Relaxed structures: FeGe

In FeGe, the spins of the Fe atoms were started parallel, alternating in sign from one plane of Fe to the next, or absent. The atoms, the lattice and the sizes of the moments relaxed in each state.

FeGe (P6/mmm), spins ferromagnetic, relaxed in LDA (CP2K):
{"group": "P6/mmm", "cell": {"a": 4.855, "c": 3.945}, "sites": [["Fe", "3f", 0, 0.5, 0], ["Ge", "1a", 0, 0, 0], ["Ge", "2d", "1/3", "2/3", 0.5]]}

FeGe (P6/mmm), spins alternating (0001) planes, relaxed in PBE (VASP):
{"group": "P6/mmm", "cell": {"a": 4.962, "c": 4.054}, "sites": [["Fe", "3f", 0, 0.5, 0], ["Ge", "1a", 0, 0, 0], ["Ge", "2d", "1/3", "2/3", 0.5]]}

FeGe (P6/mmm), spins alternating (0001) planes, relaxed in LDA (CP2K):
{"group": "P6/mmm", "cell": {"a": 4.862, "c": 3.937}, "sites": [["Fe", "3f", 0, 0.5, 0], ["Ge", "1a", 0, 0, 0], ["Ge", "2d", "1/3", "2/3", 0.5]]}

FeGe (P6/mmm), no spin, relaxed in PBE (VASP):
{"group": "P6/mmm", "cell": {"a": 4.994, "c": 3.92}, "sites": [["Fe", "3f", 0, 0.5, 0], ["Ge", "1a", 0, 0, 0], ["Ge", "2d", "1/3", "2/3", 0.5]]}

FeGe (P6/mmm), no spin, relaxed in LDA (CP2K):
{"group": "P6/mmm", "cell": {"a": 4.888, "c": 3.827}, "sites": [["Fe", "3f", 0, 0.5, 0], ["Ge", "1a", 0, 0, 0], ["Ge", "2d", "1/3", "2/3", 0.5]]}
